Crystal record: TiVPd8 (P4/m)

This crystal was derived from TiPd4 (I4/m) by replacing 50% of the Ti by V in an ordered pattern.

r2SCAN: meta-GGA DFT (our DFT code), gave the structure
HSE06: hybrid DFT (our DFT code), relaxed for itself
PBEsol: plane-wave DFT (our DFT code), relaxed for itself

Computing times, on virtual CPUs of a shared Intel Xeon server
Method | k-points | One run
r2SCAN (our DFT code) | 8×5×5 | 2.2 min on 4 CPUs
PBEsol (our DFT code) | 8×5×5 | 4 min on 2 CPUs
r2SCAN+SOC (VASP) | 8×5×5 | not given
MS-PBEl (VASP) | 8×5×5 | not given
r2SCAN (our DFT code, second run) | 8×5×5 | 1.7 min on 2 CPUs
HSE06 (our DFT code) | 8×5×5 | 4.1 min on 12 CPUs
HSEsol (our DFT code) | 8×5×5 | 4.1 min on 12 CPUs
One run is the wall time to compute the 10-atom cell from scratch, at fixed geometry with those k-points, plus any analysis of its bands, orbitals and charges, which differs between methods.

r2SCAN tends to overstate a metal's moments. HSE06 tends to make a metal's bands too wide and its moments too large, so a GGA is often nearer to measurement. The density of states is a broadened average over interpolated bands, and can be 20% or more from the value at the Fermi level itself. The spins were started parallel, and another order may lie lower.

data_TiVPd8
_symmetry_space_group_name_H-M 'P4/m'
_symmetry_Int_Tables_number 83
_cell_length_a 6.181
_cell_length_b 6.181
_cell_length_c 3.873
_cell_angle_alpha 90
_cell_angle_beta 90
_cell_angle_gamma 90
loop_
_atom_site_label
_atom_site_fract_x
_atom_site_fract_y
_atom_site_fract_z
V1 0 0 0
Ti1 0.5 0.5 0.5
Pd1 0.4009 0.2034 0
Pd2 0.1002 0.2971 0.5

Property | Method and value
Formation energy (eV/atom) | r2SCAN gives −0.367, HSE06 gives −0.503, PBEsol gives −0.356
Spin moment per atom (μB) | r2SCAN gives 0.25, HSE06 gives 0.31, PBEsol gives 0.02
Volume per atom (Å³) | r2SCAN gives 14.80, HSE06 gives 14.90, PBEsol gives 14.35
Density of states within 0.4 eV of E_F (states/eV per atom) | r2SCAN gives 0.83, HSE06 gives 0.48, PBEsol gives 0.99

It has no band gap in r2SCAN, and the states at the Fermi level are mainly Pd d and V d. It has none in HSE06 or HSEsol either.

At 0 K, r2SCAN finds no imaginary vibration at the zone centre. Its r2SCAN energy of mixing from TiPd4 and VPd4 in the I4/m structure is −16 meV/atom.